Relaxed structures: Bi2Ge3O9

In Bi2Ge3O9, one O atom in 18 (next to 1 Ge) was replaced by P, S or Se. All runs used one cell of 28 atoms, in which the atoms and the lattice relaxed.

P substituting for O (next to 1 Ge) in Bi2Ge3O9 (P63/m), 1 in 18, spin-polarized, relaxed in r2SCAN:
28
Lattice="7.1074 -0.0365 -0.0908 -3.5881 6.1573 0.2132 -0.1329 0.278 10.1881" pbc="T T T"
Bi 0.015 4.125 0.346
O 2.742 0.536 1.045
O 2.572 3.659 0.961
O 5.222 2.132 1.125
Ge 1.775 0.43 2.472
Ge 5.809 1.269 2.508
O 0.452 1.577 2.504
Ge 3.018 4.324 2.502
O -2.424 4.92 2.635
O 1.898 5.69 2.719
O 2.57 3.215 3.754
O 2.76 0.386 3.926
O 5.365 1.997 4.029
Bi 0.159 4.251 4.958
Bi 3.567 1.958 5.164
P -2.329 4.62 5.824
O 0.932 2.81 6.331
O 0.833 5.834 6.303
O 5.809 1.501 7.581
Ge 0.381 2.071 7.805
Ge 1.595 5.988 7.876
O 1.485 0.713 8.027
Ge -2.475 5.164 8.001
O 2.887 4.862 8.202
O 0.77 2.975 9.233
O 0.507 5.994 9.228
O -1.868 4.195 9.308
Bi 3.382 2.388 9.98

P substituting for O (next to 1 Ge) in Bi2Ge3O9 (P63/m), 1 in 18, spin-polarized, relaxed in PBEsol:
28
Lattice="7.0404 -0.0398 -0.0977 -3.5577 6.0852 0.2164 -0.1414 0.2738 10.2059" pbc="T T T"
Bi 0.007 4.069 0.364
O 2.501 3.661 0.944
O 2.767 0.502 1.078
O 5.158 2.178 1.144
Ge 1.773 0.441 2.499
Ge 5.741 1.282 2.518
O 0.455 1.604 2.461
Ge 2.97 4.265 2.517
O -2.391 4.844 2.67
O 1.835 5.627 2.779
O 2.512 3.113 3.737
O 2.725 0.356 3.991
O 5.367 2.015 4.071
Bi 0.099 4.156 4.939
Bi 3.554 1.955 5.226
P -2.385 4.647 5.742
O 0.975 2.77 6.332
O 0.727 5.766 6.332
O 5.745 1.487 7.53
Ge 0.394 2.038 7.812
Ge 1.556 5.897 7.885
Ge -2.446 5.065 7.958
O 1.506 0.681 8.068
O 2.841 4.74 8.185
O 0.802 2.922 9.261
O -1.836 4.061 9.251
O 0.512 5.963 9.282
Bi 3.316 2.365 9.972

P substituting for O (next to 1 Ge) in Bi2Ge3O9 (P63/m), 1 in 18, spin-polarized, relaxed in HSE06:
28
Lattice="7.2089 -0.0349 -0.0263 -3.6356 6.2548 0.2084 -0.0403 0.325 10.3157" pbc="T T T"
Bi 0.002 4.18 0.27
O 2.77 0.565 1.118
O 5.352 2.109 1.145
O 2.648 3.636 1.085
Ge 1.777 0.407 2.527
Ge 5.907 1.268 2.56
O 0.449 1.553 2.573
Ge 3.065 4.415 2.576
O -2.487 5.011 2.638
O 1.952 5.788 2.711
O 2.635 3.417 3.927
O 2.729 0.408 3.99
O 5.336 1.976 4.032
Bi 0.343 4.457 5.127
Bi 3.576 1.994 5.191
P -2.139 4.436 6.056
O 1.008 2.916 6.424
O 0.983 5.997 6.456
O 6.01 1.581 7.775
Ge 0.481 2.151 7.891
O 1.569 0.771 8.037
Ge 1.732 6.181 8.028
Ge -2.441 5.313 8.118
O 3.023 5.054 8.331
O 0.837 3.074 9.312
O 0.616 6.122 9.353
O -1.831 4.403 9.466
Bi 3.56 2.447 10.249

S substituting for O (next to 1 Ge) in Bi2Ge3O9 (P63/m), 1 in 18, relaxed in r2SCAN:
28
Lattice="7.0783 -0.0407 -0.0858 -3.5747 6.1452 0.1636 -0.1257 0.2035 10.1072" pbc="T T T"
Bi -0.003 4.128 0.318
O 2.611 0.453 0.903
O 2.537 3.527 1.045
O 5.192 2.077 1.088
Ge 1.773 0.408 2.423
Ge 5.772 1.265 2.504
O 0.453 1.561 2.535
Ge 2.994 4.304 2.527
O -2.417 4.886 2.623
O 1.868 5.676 2.645
O 2.913 0.456 3.732
O 2.509 3.368 3.914
O 5.338 2.061 3.994
Bi 0.192 4.177 4.82
Bi 3.556 1.933 5.17
S -2.254 4.556 5.818
O 0.896 2.753 6.229
O 0.875 5.728 6.162
O 5.781 1.415 7.516
Ge 0.373 2.008 7.708
Ge 1.598 5.888 7.748
O 1.49 0.653 7.926
Ge -2.462 5.092 7.893
O 2.887 4.768 8.096
O 0.791 2.909 9.129
O 0.507 5.902 9.097
O -1.828 4.1 9.158
Bi 3.347 2.261 9.871

S substituting for O (next to 1 Ge) in Bi2Ge3O9 (P63/m), 1 in 18, relaxed in PBEsol:
28
Lattice="7.0197 -0.0409 -0.0946 -3.5457 6.0954 0.1749 -0.1365 0.2123 10.1557" pbc="T T T"
Bi 0 4.085 0.338
O 2.596 0.407 0.902
O 2.47 3.516 1.04
O 5.137 2.127 1.113
Ge 1.768 0.404 2.44
Ge 5.71 1.282 2.524
O 0.458 1.582 2.531
Ge 2.946 4.264 2.543
O -2.39 4.821 2.68
O 1.808 5.638 2.667
O 2.919 0.438 3.753
O 2.439 3.327 3.931
O 5.329 2.08 4.042
Bi 0.159 4.141 4.829
Bi 3.523 1.928 5.224
S -2.293 4.542 5.809
O 0.8 5.705 6.215
O 0.934 2.746 6.257
O 5.719 1.432 7.505
Ge 0.383 2.004 7.738
Ge 1.563 5.847 7.793
Ge -2.437 5.035 7.909
O 1.515 0.646 7.959
O 2.849 4.707 8.145
O 0.822 2.877 9.185
O -1.796 4.005 9.151
O 0.504 5.9 9.179
Bi 3.289 2.249 9.902

S substituting for O (next to 1 Ge) in Bi2Ge3O9 (P63/m), 1 in 18, relaxed in HSE06:
28
Lattice="7.1456 -0.0341 -0.0772 -3.6025 6.2006 0.1603 -0.1128 0.2044 10.2397" pbc="T T T"
Bi 0.001 4.167 0.238
O 2.654 0.486 0.968
O 5.263 2.071 1.099
O 2.59 3.553 1.093
Ge 1.778 0.396 2.464
Ge 5.85 1.271 2.519
O 0.457 1.547 2.561
Ge 3.022 4.365 2.563
O -2.461 4.946 2.631
O 1.912 5.741 2.664
O 2.876 0.456 3.806
O 5.357 2.055 3.991
O 2.573 3.432 3.962
Bi 0.219 4.25 4.987
Bi 3.593 1.96 5.151
S -2.223 4.539 5.931
O 0.893 2.788 6.34
O 0.899 5.796 6.285
O 5.876 1.424 7.642
Ge 0.398 2.014 7.812
Ge 1.644 5.971 7.857
O 1.494 0.646 8
Ge -2.484 5.141 7.989
O 2.932 4.839 8.165
O 0.792 2.927 9.23
O 0.553 5.945 9.202
O -1.839 4.184 9.273
Bi 3.408 2.283 10.096

Se substituting for O (next to 1 Ge) in Bi2Ge3O9 (P63/m), 1 in 18, relaxed in r2SCAN:
28
Lattice="7.0941 -0.0583 -0.1028 -3.5977 6.168 0.1928 -0.1505 0.2379 10.1983" pbc="T T T"
Bi -0.005 4.158 0.325
O 2.594 0.438 0.883
O 5.188 2.05 1.104
O 2.532 3.525 1.051
Ge 1.778 0.39 2.415
Ge 5.788 1.237 2.511
O 0.455 1.539 2.544
Ge 2.986 4.292 2.537
O -2.439 4.89 2.665
O 1.866 5.667 2.675
O 2.957 0.444 3.691
O 2.507 3.335 3.913
O 5.367 2.033 4.009
Bi 0.22 4.188 4.894
Bi 3.57 1.9 5.16
Se -2.354 4.695 5.835
O 0.894 5.748 6.236
O 0.886 2.758 6.306
O 5.763 1.45 7.577
Ge 0.342 2.056 7.801
Ge 1.561 5.943 7.846
O 1.447 0.708 8.094
Ge -2.521 5.172 8.06
O 2.844 4.838 8.259
O 0.744 2.999 9.197
O 0.438 5.964 9.17
O -1.89 4.156 9.307
Bi 3.324 2.294 9.971

Se substituting for O (next to 1 Ge) in Bi2Ge3O9 (P63/m), 1 in 18, relaxed in PBEsol:
28
Lattice="7.037 -0.0613 -0.1129 -3.5719 6.115 0.2035 -0.1632 0.2445 10.2358" pbc="T T T"
Bi -0.006 4.108 0.344
O 2.576 0.388 0.882
O 2.462 3.51 1.046
O 5.13 2.098 1.127
Ge 1.77 0.388 2.432
Ge 5.722 1.251 2.53
O 0.455 1.56 2.537
Ge 2.934 4.249 2.553
O -2.418 4.825 2.731
O 1.799 5.624 2.693
O 2.964 0.43 3.708
O 2.43 3.292 3.931
O 5.356 2.051 4.055
Bi 0.186 4.143 4.889
Bi 3.538 1.894 5.215
Se -2.39 4.681 5.814
O 0.924 2.74 6.318
O 0.816 5.718 6.278
O 5.703 1.461 7.558
Ge 0.354 2.047 7.819
Ge 1.526 5.893 7.881
O 1.473 0.697 8.119
Ge -2.497 5.107 8.061
O 2.807 4.768 8.291
O 0.779 2.966 9.239
O 0.435 5.954 9.244
O -1.863 4.053 9.287
Bi 3.26 2.277 9.989

Se substituting for O (next to 1 Ge) in Bi2Ge3O9 (P63/m), 1 in 18, relaxed in HSE06:
28
Lattice="7.1655 -0.0459 -0.1011 -3.6226 6.2261 0.1959 -0.1469 0.2434 10.3454" pbc="T T T"
Bi 0.005 4.198 0.247
O 2.638 0.478 0.947
O 5.258 2.054 1.114
O 2.589 3.562 1.094
Ge 1.781 0.382 2.453
Ge 5.869 1.248 2.52
O 0.458 1.529 2.567
Ge 3.019 4.363 2.571
O -2.481 4.957 2.676
O 1.914 5.742 2.69
O 2.914 0.445 3.768
O 5.389 2.025 4.004
O 2.58 3.406 3.955
Bi 3.611 1.935 5.135
Bi 0.24 4.278 5.084
Se -2.336 4.693 5.949
O 0.866 2.809 6.443
O 0.908 5.83 6.384
O 5.856 1.466 7.719
Ge 0.359 2.066 7.928
Ge 1.607 6.037 7.976
O 1.445 0.702 8.179
Ge -2.548 5.224 8.167
O 2.889 4.914 8.337
O 0.743 3.011 9.326
O 0.488 6.014 9.299
O -1.891 4.238 9.423
Bi 3.376 2.326 10.209
